Crystal record: Y3Fe13Si2 (P6/mmm)

The starting structure is that of Y3Ni13B2 (P6/mmm), with Ni replaced by Fe, and B replaced by Si.

Method
VASP relaxed the atoms and the lattice in PBE, with PBE PAW potentials (Si, Fe_pv, Y_sv), a 520 eV cutoff, Gaussian smearing of 0.1 eV and 6×6×2 k-points along the computed cell's own vectors. The spins are collinear and spin–orbit coupling is left out, so no moment has an orbital part. An atom's moment is the part within a sphere round it, so the atoms' moments needn't add up to the cell's. In a test, such moments on V to Ni lay typically 0.2 to 0.4 μB from measured ordered moments. In a test, a search of spin orders like the one below ended with antiparallel spins for three in four known antiferromagnets, and with parallel ones for seven in eight ferromagnets.

Computing times, on virtual CPUs of a shared Intel Xeon server
Method | k-points | Work | Runs | Total CPU time
PBE (VASP) | 6×6×2 | 1 cell of 18 atoms, relaxed | 4 | 6.5 h
A total includes any relaxation, mostly from another method's geometry, and further runs for band edges, spin states, other properties or references, whose cells and meshes can differ.

The PBE formation energy is against the pure elements, each relaxed by the same method, and has no fitted corrections. In a test on known compounds, such values lay typically 0.05 eV per atom from measured enthalpies, and over 0.18 in one case of ten. It doesn't show whether the crystal is stable against other compounds.

Results
Net spin moment of the 18-atom cell: PBE gives 24.62 μB
Formation energy: PBE gives −0.203 eV/atom
Volume: PBE gives 14.32 Å³ per atom

In PBE the state given has antiparallel spins that don't cancel, and no gap or one of under 0.1 eV. Its spins started with sizes of 3 μB on Fe. The crystal was first relaxed from a start with parallel spins, and two other patterns of signs were then tried at that geometry. The first state is the one given. The nearest other had antiparallel spins that don't cancel, with a net moment of 18.79 μB for this cell, and lay 27 meV per atom of Fe above it. An order that wasn't tried may lie lower. The relaxation kept the symmetry of the atoms and their starting spins. Any distortions of under 0.02 Å were then averaged out.

Structure
The crystal is hexagonal, P6/mmm (No. 191), with a = 5.063 Å, c = 11.611 Å. These and the sites are of the conventional cell, and the computed one has 18 atoms.

Element | Site | Position | Spin moment in PBE (μB)
Si | 2c | 1/3, 2/3, 0 | −0.08
Fe | 6i | 0, 1/2, 0.1614 | 1.82
Fe | 4h | 1/3, 2/3, 0.3315 | 2.24
Fe | 3g | 0, 1/2, 1/2 | 2.25
Y | 2e | 0, 0, 0.3287 | −0.32
Y | 1a | 0, 0, 0 | −0.38